Relaxed structures: MgZn4

In MgZn4, one Zn atom in 24 (site 1 of 2) was replaced by Al, Ga or In. All runs used one cell of 30 atoms, in which the atoms and the lattice relaxed.

MgZn4 (C2/m), relaxed in PBEsol (our DFT code):
{"group": "C2/m", "cell": {"a": 8.676, "b": 4.053, "c": 6.107, "beta": 134.59}, "sites": [["Mg", "2a", 0, 0, 0], ["Zn", "4i", 0.0848, 0.5, 0.3877], ["Zn", "4i", 0.197, 0, 0.7787]]}

MgZn4 (C2/m), relaxed in r2SCAN-L (VASP):
{"group": "C2/m", "cell": {"a": 8.789, "b": 4.052, "c": 6.195, "beta": 134.4}, "sites": [["Mg", "2a", 0, 0, 0], ["Zn", "4i", 0.0925, 0.5, 0.3959], ["Zn", "4i", 0.1972, 0, 0.7856]]}

MgZn4 (C2/m), relaxed in HSE06 (our DFT code):
{"group": "C2/m", "cell": {"a": 8.882, "b": 4.129, "c": 6.237, "beta": 134.51}, "sites": [["Mg", "2a", 0, 0, 0], ["Zn", "4i", 0.0885, 0.5, 0.3912], ["Zn", "4i", 0.1971, 0, 0.7812]]}

Al substituting for Zn (site 1 of 2) in MgZn4 (C2/m), 1 in 24, relaxed in PBEsol (our DFT code):
30
Lattice="3.0834 -3.1174 -6.0782 -3.0834 3.1174 -6.0782 6.0905 6.1599 0" pbc="T T T"
Zn 0.493 1.892 -10.142
Mg 3.058 3.069 -10.123
Zn 5.593 4.278 -10.122
Mg 0.004 0.039 -8.128
Zn 2.549 1.198 -8.117
Zn 4.899 2.502 -8.098
Zn -1.234 2.598 -8.1
Zn 1.187 3.62 -8.108
Zn 7.3 3.584 -8.118
Zn 3.567 4.95 -8.088
Zn 1.853 -0.489 -6.078
Zn 4.286 0.503 -6.078
Zn 6.677 1.788 -6.078
Zn 0.45 1.899 -6.078
Mg 3.001 3.045 -6.078
Mg 9.154 3.06 -6.078
Al 5.608 4.249 -6.078
Zn -0.541 4.33 -6.078
Zn 1.837 5.641 -6.078
Zn 4.236 6.715 -6.078
Zn 4.899 2.502 -4.058
Zn -1.234 2.598 -4.056
Zn 3.567 4.95 -4.069
Mg 0.004 0.039 -4.028
Zn 2.549 1.198 -4.039
Zn 1.187 3.62 -4.048
Zn 7.3 3.584 -4.038
Zn 0.493 1.892 -2.014
Mg 3.058 3.069 -2.034
Zn 5.593 4.278 -2.035

Al substituting for Zn (site 1 of 2) in MgZn4 (C2/m), 1 in 24, relaxed in r2SCAN (our DFT code):
30
Lattice="3.0803 -3.1064 -6.1166 -3.0803 3.1064 -6.1166 6.1271 6.1804 0" pbc="T T T"
Zn 0.497 1.892 -10.205
Mg 3.075 3.08 -10.186
Zn 5.629 4.297 -10.188
Mg 0.003 0.038 -8.179
Zn 2.565 1.209 -8.167
Zn -1.225 2.604 -8.153
Zn 1.201 3.614 -8.159
Zn 7.33 3.602 -8.167
Zn 4.921 2.531 -8.148
Zn 3.588 4.959 -8.138
Zn 1.856 -0.477 -6.117
Zn 4.294 0.507 -6.117
Zn 6.693 1.811 -6.117
Zn 0.452 1.9 -6.117
Mg 3.021 3.058 -6.117
Mg 9.19 3.09 -6.117
Zn -0.522 4.33 -6.117
Al 5.645 4.27 -6.117
Zn 1.861 5.658 -6.117
Zn 4.269 6.713 -6.117
Mg 0.003 0.038 -4.054
Zn 2.565 1.209 -4.066
Zn 4.921 2.531 -4.086
Zn -1.225 2.604 -4.081
Zn 1.201 3.614 -4.074
Zn 7.33 3.602 -4.066
Zn 3.588 4.959 -4.095
Zn 0.497 1.892 -2.028
Mg 3.075 3.08 -2.047
Zn 5.629 4.297 -2.045

Al substituting for Zn (site 1 of 2) in MgZn4 (C2/m), 1 in 24, relaxed in HSE06 (our DFT code):
30
Lattice="3.1583 -3.2012 -6.1857 -3.1583 3.2012 -6.1857 6.2053 6.2928 0" pbc="T T T"
Zn 0.52 1.929 -10.319
Mg 3.112 3.138 -10.301
Zn 5.683 4.369 -10.298
Mg -0.003 0.032 -8.266
Zn 2.585 1.219 -8.253
Zn -1.266 2.64 -8.25
Zn 7.453 3.68 -8.252
Zn 5.001 2.541 -8.238
Zn 1.206 3.732 -8.247
Zn 3.645 5.062 -8.235
Zn 1.883 -0.55 -6.186
Zn 4.37 0.515 -6.186
Zn 6.819 1.827 -6.186
Zn 0.474 1.944 -6.186
Mg 3.073 3.121 -6.186
Mg 9.354 3.098 -6.186
Al 5.701 4.343 -6.186
Zn -0.579 4.437 -6.186
Zn 1.852 5.76 -6.186
Zn 4.311 6.87 -6.186
Mg -0.003 0.032 -4.105
Zn 2.585 1.219 -4.118
Zn 5.001 2.541 -4.134
Zn -1.266 2.64 -4.121
Zn 1.206 3.732 -4.125
Zn 7.453 3.68 -4.119
Zn 3.645 5.062 -4.136
Zn 0.52 1.929 -2.052
Mg 3.112 3.138 -2.071
Zn 5.683 4.369 -2.074

Ga substituting for Zn (site 1 of 2) in MgZn4 (C2/m), 1 in 24, relaxed in PBEsol (our DFT code):
30
Lattice="3.0948 -3.1314 -6.0772 -3.0948 3.1314 -6.0772 6.071 6.1446 0" pbc="T T T"
Zn 0.486 1.888 -10.13
Mg 3.048 3.048 -10.117
Zn 5.56 4.283 -10.111
Mg -0.003 0.015 -8.09
Zn 2.549 1.188 -8.104
Zn 4.897 2.482 -8.097
Zn -1.251 2.596 -8.106
Zn 1.171 3.599 -8.099
Zn 7.308 3.561 -8.141
Zn 3.501 4.968 -8.112
Mg 3.074 -3.095 -6.077
Zn 1.889 -0.485 -6.077
Zn 4.308 0.509 -6.077
Zn 6.699 1.751 -6.077
Zn 0.456 1.898 -6.077
Mg 3.03 3.067 -6.077
Ga 5.623 4.222 -6.077
Zn -0.562 4.328 -6.077
Zn 1.818 5.63 -6.077
Zn 4.188 6.738 -6.077
Mg -0.003 0.015 -4.064
Zn 2.549 1.188 -4.051
Zn 4.897 2.482 -4.058
Zn 1.171 3.599 -4.056
Zn -1.251 2.596 -4.049
Zn 7.308 3.561 -4.014
Zn 3.501 4.968 -4.042
Zn 0.486 1.888 -2.024
Mg 3.048 3.048 -2.038
Zn 5.56 4.283 -2.043

Ga substituting for Zn (site 1 of 2) in MgZn4 (C2/m), 1 in 24, relaxed in r2SCAN (our DFT code):
30
Lattice="3.0984 -3.1294 -6.1107 -3.0984 3.1294 -6.1107 6.0979 6.1606 0" pbc="T T T"
Zn 0.485 1.89 -10.185
Mg 3.061 3.054 -10.171
Zn 5.585 4.3 -10.169
Zn -1.25 2.604 -8.152
Zn 7.335 3.572 -8.187
Zn 3.507 4.981 -8.16
Mg -0.004 0.013 -8.132
Zn 2.563 1.195 -8.145
Zn 4.916 2.501 -8.138
Zn 1.179 3.596 -8.142
Mg 3.081 -3.093 -6.111
Zn 1.895 -0.476 -6.111
Zn 4.32 0.509 -6.111
Zn 6.722 1.759 -6.111
Zn 0.454 1.901 -6.111
Mg 3.048 3.08 -6.111
Ga 5.66 4.231 -6.111
Zn -0.552 4.332 -6.111
Zn 1.831 5.644 -6.111
Zn 4.207 6.738 -6.111
Mg -0.004 0.013 -4.089
Zn 2.563 1.195 -4.077
Zn 4.916 2.501 -4.084
Zn -1.25 2.604 -4.069
Zn 1.179 3.596 -4.079
Zn 3.507 4.981 -4.061
Zn 7.335 3.572 -4.034
Mg 3.061 3.054 -2.05
Zn 5.585 4.3 -2.052
Zn 0.485 1.89 -2.037

Ga substituting for Zn (site 1 of 2) in MgZn4 (C2/m), 1 in 24, relaxed in HSE06 (our DFT code):
30
Lattice="3.1652 -3.2077 -6.1892 -3.1652 3.2077 -6.1892 6.1972 6.2829 0" pbc="T T T"
Zn 0.515 1.926 -10.318
Mg 3.11 3.118 -10.303
Zn 5.661 4.381 -10.293
Zn -1.279 2.64 -8.26
Zn 7.467 3.662 -8.28
Zn 3.589 5.082 -8.264
Mg -0.008 0.013 -8.239
Zn 2.588 1.214 -8.248
Zn 5.004 2.524 -8.242
Zn 1.198 3.705 -8.246
Mg 3.152 -3.182 -6.189
Zn 1.917 -0.541 -6.189
Zn 4.393 0.526 -6.189
Zn 6.849 1.792 -6.189
Zn 0.48 1.939 -6.189
Mg 3.101 3.142 -6.189
Ga 5.718 4.323 -6.189
Zn -0.592 4.432 -6.189
Zn 1.848 5.749 -6.189
Zn 4.275 6.899 -6.189
Mg -0.008 0.013 -4.14
Zn 2.588 1.214 -4.131
Zn 5.004 2.524 -4.136
Zn -1.279 2.64 -4.118
Zn 1.198 3.705 -4.132
Zn 7.467 3.662 -4.099
Zn 3.589 5.082 -4.114
Zn 0.515 1.926 -2.061
Mg 3.11 3.118 -2.075
Zn 5.661 4.381 -2.085

In substituting for Zn (site 1 of 2) in MgZn4 (C2/m), 1 in 24, relaxed in PBEsol (our DFT code):
30
Lattice="3.102 -3.156 -6.1264 -3.102 3.156 -6.1264 6.0867 6.1962 0" pbc="T T T"
Zn 0.469 1.923 -10.217
Mg 3.072 3.047 -10.194
Zn 5.56 4.33 -10.208
Zn 7.323 3.563 -8.315
Mg 0.035 0.068 -8.166
Zn 2.575 1.195 -8.226
Zn 4.905 2.425 -8.2
Zn 1.174 3.598 -8.156
Zn 3.502 4.995 -8.153
Zn -1.281 2.632 -8.148
Mg 3 -3.028 -6.126
Zn 1.963 -0.288 -6.126
Zn 4.389 0.536 -6.126
Zn 6.801 1.657 -6.126
Zn 0.394 1.961 -6.126
Mg 2.993 3.002 -6.126
In 5.67 4.244 -6.126
Zn -0.61 4.382 -6.126
Zn 1.84 5.594 -6.126
Zn 4.165 6.883 -6.126
Mg 0.035 0.068 -4.087
Zn 4.905 2.425 -4.052
Zn -1.281 2.632 -4.104
Zn 1.174 3.598 -4.097
Zn 3.502 4.995 -4.1
Zn 2.575 1.195 -4.027
Zn 7.323 3.563 -3.938
Mg 3.072 3.047 -2.059
Zn 0.469 1.923 -2.036
Zn 5.56 4.33 -2.045

In substituting for Zn (site 1 of 2) in MgZn4 (C2/m), 1 in 24, relaxed in r2SCAN (our DFT code):
30
Lattice="3.1089 -3.1613 -6.1576 -3.1089 3.1613 -6.1576 6.1094 6.2156 0" pbc="T T T"
Zn 0.462 1.93 -10.265
Zn 5.585 4.343 -10.26
Mg 3.083 3.055 -10.246
Zn 7.345 3.566 -8.362
Zn 2.588 1.202 -8.266
Mg 0.037 0.068 -8.206
Zn 4.921 2.435 -8.242
Zn -1.284 2.642 -8.189
Zn 1.178 3.605 -8.198
Zn 3.51 5.009 -8.193
Mg 3.004 -3.029 -6.158
Zn 1.972 -0.273 -6.158
Zn 4.404 0.539 -6.158
Zn 6.826 1.659 -6.158
Zn 0.392 1.968 -6.158
Mg 3.004 3.013 -6.158
In 5.704 4.253 -6.158
Zn -0.606 4.392 -6.158
Zn 1.853 5.612 -6.158
Zn 4.183 6.902 -6.158
Mg 0.037 0.068 -4.109
Zn 4.921 2.435 -4.074
Zn -1.284 2.642 -4.126
Zn 1.178 3.605 -4.118
Zn 3.51 5.009 -4.122
Zn 2.588 1.202 -4.049
Zn 7.345 3.566 -3.953
Mg 3.083 3.055 -2.069
Zn 5.585 4.343 -2.055
Zn 0.462 1.93 -2.05

In substituting for Zn (site 1 of 2) in MgZn4 (C2/m), 1 in 24, relaxed in r2SCAN-L (VASP):
30
Lattice="3.1303 -3.1944 -6.1564 -3.1303 3.1944 -6.1564 6.1424 6.2716 0" pbc="T T T"
Zn 0.499 1.942 -10.278
Mg 3.11 3.077 -10.244
Zn 5.584 4.395 -10.238
Zn 7.395 3.632 -8.358
Zn 2.573 1.212 -8.274
Mg 0.035 0.07 -8.2
Zn 4.941 2.418 -8.237
Zn -1.296 2.642 -8.199
Zn 1.193 3.652 -8.196
Zn 3.54 5.068 -8.194
Mg 3.029 -3.068 -6.156
Zn 1.982 -0.294 -6.156
Zn 4.441 0.571 -6.156
Zn 6.896 1.657 -6.156
Zn 0.398 1.994 -6.156
Mg 3.018 3.04 -6.156
In 5.719 4.284 -6.156
Zn -0.638 4.452 -6.156
Zn 1.86 5.636 -6.156
Zn 4.202 6.984 -6.156
Mg 0.035 0.07 -4.113
Zn 4.941 2.418 -4.076
Zn -1.296 2.642 -4.113
Zn 1.193 3.652 -4.117
Zn 3.54 5.068 -4.118
Zn 2.573 1.212 -4.039
Zn 7.395 3.632 -3.954
Mg 3.11 3.077 -2.069
Zn 5.584 4.395 -2.075
Zn 0.499 1.942 -2.035

In substituting for Zn (site 1 of 2) in MgZn4 (C2/m), 1 in 24, relaxed in HSE06 (our DFT code):
30
Lattice="3.1734 -3.242 -6.2356 -3.1734 3.242 -6.2356 6.1978 6.3366 0" pbc="T T T"
Zn 0.497 1.967 -10.397
Mg 3.129 3.111 -10.375
Zn 5.645 4.432 -10.385
Zn 2.606 1.219 -8.357
Zn 7.471 3.677 -8.449
Mg 0.023 0.067 -8.313
Zn 5.003 2.456 -8.34
Zn -1.309 2.684 -8.301
Zn 1.197 3.707 -8.301
Zn 3.576 5.119 -8.307
Mg 3.082 -3.126 -6.236
Zn 1.986 -0.363 -6.236
Zn 4.462 0.54 -6.236
Zn 6.931 1.693 -6.236
Zn 0.427 1.996 -6.236
Mg 3.058 3.085 -6.236
In 5.759 4.338 -6.236
Zn -0.636 4.483 -6.236
Zn 1.86 5.727 -6.236
Zn 4.241 7.052 -6.236
Mg 0.023 0.067 -4.159
Zn -1.309 2.684 -4.17
Zn 1.197 3.707 -4.17
Zn 3.576 5.119 -4.164
Zn 2.606 1.219 -4.114
Zn 5.003 2.456 -4.132
Zn 7.471 3.677 -4.022
Zn 0.497 1.967 -2.074
Mg 3.129 3.111 -2.096
Zn 5.645 4.432 -2.087
